Monoclinic GaHfZr2N4 from first principles

GaHfZr2N4 was built from ScHfZr2N4 (P2/m) by replacing Sc by Ga.

Method
We optimised the atoms and lattice with plane-wave PBEsol in our DFT code, keeping the symmetry. For comparison we relaxed it with the machine-learned potential SevenNet-l3i5.

Computing times, on virtual CPUs of a shared AMD EPYC server
Method | k-points | One run
PBEsol (our DFT code) | 7×12×7 | 62 s on 1 CPU
r2SCAN (our DFT code) | 7×12×7 | 50 s on 1 CPU
HSE06 (our DFT code) | 6×10×6 | 73 s on 4 CPUs
RPA@r2SCAN (VASP) | n/a | not given
SevenNet-l3i5 | n/a | under 1 s on 1 CPU
One run is the wall time to compute the 8-atom cell from scratch, at fixed geometry with those k-points, plus any analysis of its bands, orbitals and charges, which differs between methods. The RPA's time for a cell covers about twenty starts of its program, on the primitive cell and several k-meshes, which count as one run.

The density of states is a broadened average over interpolated bands, and can be 20% or more from the value at the Fermi level itself.

Structure
The crystal is monoclinic, P2/m (No. 10), with a = 5.472 Å, b = 3.121 Å, c = 5.589 Å, β = 109.6°. Its sites are N 2m (0.751, 0, 0.239), 2n (0.232, 1/2, 0.227); Ga 1a (0, 0, 0); Zr 1f (0, 1/2, 1/2), 1g (1/2, 0, 1/2); Hf 1e (1/2, 1/2, 0).

Stability
At 0 K, PBEsol finds no imaginary vibration at the zone centre. The RPA's numerical error is about 5 meV per atom in a crystal with a clear gap and 15 in one without, or at times three times that, so it doesn't resolve smaller differences. In RPA@r2SCAN (VASP), at the PBEsol geometry and so with some strain energy, this crystal's formation energy from the elements is −1.271 eV/atom.

Properties
Formation energy (eV/atom): PBEsol gives −1.340, SevenNet-l3i5 gives −1.193
Volume per atom (Å³): PBEsol gives 11.24, SevenNet-l3i5 gives 11.76
Bulk modulus (GPa): PBEsol gives 247, SevenNet-l3i5 gives 241
Density of states at E_F (states/eV per atom): PBEsol gives 0.31
Shear modulus (GPa): PBEsol gives 124, SevenNet-l3i5 gives 95
Debye temperature from elasticity (K): PBEsol gives 550, SevenNet-l3i5 gives 489
Highest phonon at Γ (cm⁻¹): PBEsol gives 583, SevenNet-l3i5 gives 530

It has no band gap in PBEsol, and the states at the Fermi level are mainly Zr d. It has none in HSE06 either.